Relaxed structures: In5P4As

One point defect at a time was put into In5P4As: In vacancy (site 1 of 3); O interstitial. The perfect cell has 30 atoms. Its lattice was held, and the atoms relaxed.

In5P4As (C2/m), relaxed in r2SCAN:
{"group": "C2/m", "cell": {"a": 6.76, "b": 3.903, "c": 16.206, "beta": 97.99}, "sites": [["As", "2a", 0, 0, 0], ["In", "2d", 0, 0.5, 0.5], ["In", "4i", 0.1015, 0, 0.3048], ["In", "4i", 0.2028, 0.5, 0.1086], ["P", "4i", 0.0988, 0.5, 0.7966], ["P", "4i", 0.1995, 0, 0.5987]]}

In5P4As (C2/m), relaxed in PBEsol:
{"group": "C2/m", "cell": {"a": 6.707, "b": 3.872, "c": 16.145, "beta": 97.96}, "sites": [["As", "2a", 0, 0, 0], ["In", "2d", 0, 0.5, 0.5], ["In", "4i", 0.1015, 0, 0.3048], ["In", "4i", 0.2029, 0.5, 0.109], ["P", "4i", 0.0988, 0.5, 0.7962], ["P", "4i", 0.1994, 0, 0.5985]]}

A neutral In vacancy (site 1 of 3) in In5P4As (C2/m), 30-atom cell, relaxed in r2SCAN:
29
Lattice="-5.8547 -3.3802 0 -5.8547 3.3802 0 1.9516 -1.1267 -16.0488" pbc="T T T"
As -9.74 -1.121 -16.003
As -5.85 -1.145 -16.003
In -7.807 0.001 -14.3
In -3.904 0.001 -14.328
In -0.002 0 -14.3
P -3.888 -2.217 -12.786
P -5.858 1.129 -12.789
P -1.975 1.095 -12.786
In -5.851 -1.124 -11.155
In -3.904 2.249 -11.155
In -1.956 -1.124 -11.138
P -5.855 -3.368 -9.657
P -7.817 -0.006 -9.657
P -3.915 0.007 -9.533
In -5.82 1.106 -7.956
In -3.909 -2.235 -7.949
In -1.97 1.122 -7.949
P -5.951 -1.178 -6.476
P -1.846 -1.188 -6.517
P -9.761 -1.018 -6.476
In -7.804 0.005 -4.884
In -0.003 -0.004 -4.884
P -3.898 -2.353 -3.231
P -7.718 -2.209 -3.231
P -5.952 1.183 -3.195
In -5.834 -1.12 -1.815
In -1.985 -1.108 -1.802
In -3.898 2.232 -1.815
As -3.89 -0.007 -0.101

A neutral In vacancy (site 1 of 3) in In5P4As (C2/m), 30-atom cell, relaxed in PBEsol:
29
Lattice="-5.8081 -3.3533 0 -5.8081 3.3533 0 1.936 -1.1178 -15.9897" pbc="T T T"
As -9.671 -1.113 -15.967
As -5.808 -1.129 -15.967
In -3.871 -0.001 -14.269
In -7.745 0.004 -14.242
In -0.004 -0.001 -14.242
P -3.861 -2.21 -12.731
P -5.807 1.117 -12.733
P -1.953 1.096 -12.731
In -5.802 -1.115 -11.119
In -1.942 -1.114 -11.102
In -3.871 2.229 -11.119
P -5.807 -3.347 -9.6
P -7.749 -0.004 -9.6
P -3.876 0.002 -9.503
In -3.875 -2.229 -7.932
In -5.783 1.103 -7.943
In -1.943 1.117 -7.932
P -5.886 -1.16 -6.45
P -1.843 -1.171 -6.486
P -9.682 -1.029 -6.45
In -7.742 0.005 -4.866
In -0.003 -0.004 -4.866
P -3.869 -2.314 -3.23
P -7.675 -2.198 -3.23
P -5.894 1.167 -3.194
In -5.799 -1.116 -1.805
In -1.962 -1.103 -1.788
In -3.869 2.227 -1.805
As -3.867 -0.003 -0.077

A neutral O interstitial in In5P4As (C2/m), 30-atom cell, relaxed in r2SCAN:
31
Lattice="-5.8547 -3.3802 0 -5.8547 3.3802 0 1.9516 -1.1267 -16.0488" pbc="T T T"
As -5.805 -1.036 -15.997
As -3.957 2.165 -15.997
In -5.829 -3.235 -14.486
In -7.92 -0.095 -14.486
In -3.781 -0.07 -14.288
P -0.662 -1.871 -13.036
P -4.053 -2.261 -12.769
P -7.875 -2.12 -12.769
O -5.212 0.756 -12.536
In -5.771 -1.246 -11.111
In -9.613 -1.139 -11.111
In -1.958 -1.123 -10.972
P 0.193 -0.159 -9.646
P -7.572 -0.088 -9.646
P -3.782 -0.07 -9.58
In -3.951 -2.226 -7.958
In -2 1.155 -7.958
In -5.893 1.149 -7.931
P -9.767 -1.104 -6.442
P -5.879 -1.13 -6.442
P -1.981 -1.11 -6.441
In -7.833 0.024 -4.874
In -3.931 0.016 -4.865
In -0.034 0.012 -4.874
P -3.952 -2.261 -3.262
P -7.824 -2.207 -3.262
P -5.909 1.158 -3.305
In -5.89 -1.099 -1.764
In -1.999 -1.099 -1.824
In -3.945 2.27 -1.764
As -3.933 0.017 -0.145

A neutral O interstitial in In5P4As (C2/m), 30-atom cell, relaxed in PBEsol:
31
Lattice="-5.8081 -3.3533 0 -5.8081 3.3533 0 1.936 -1.1178 -15.9897" pbc="T T T"
As -5.757 -1.007 -15.953
As -3.943 2.135 -15.953
In -5.799 -3.189 -14.427
In -7.882 -0.09 -14.427
In -3.742 -0.075 -14.233
P -0.669 -1.849 -12.987
P -3.996 -2.266 -12.711
P -7.78 -2.113 -12.711
O -5.165 0.746 -12.482
In -5.747 -1.22 -11.057
In -9.561 -1.12 -11.057
In -1.984 -1.09 -10.937
P 0.129 -0.124 -9.582
P -7.572 -0.049 -9.582
P -3.82 -0.03 -9.539
In -7.754 -2.229 -7.95
In -3.883 -2.231 -7.95
In -5.822 1.126 -7.901
P -9.671 -1.108 -6.415
P -5.812 -1.13 -6.415
P -1.958 -1.105 -6.416
In -7.751 0.015 -4.87
In -3.887 0.009 -4.855
In -0.016 -0.002 -4.87
P -7.757 -2.193 -3.258
P -3.915 -2.246 -3.258
P -5.843 1.138 -3.294
In -9.707 -1.098 -1.757
In -5.838 -1.105 -1.757
In -1.973 -1.097 -1.842
As -3.882 0.006 -0.131
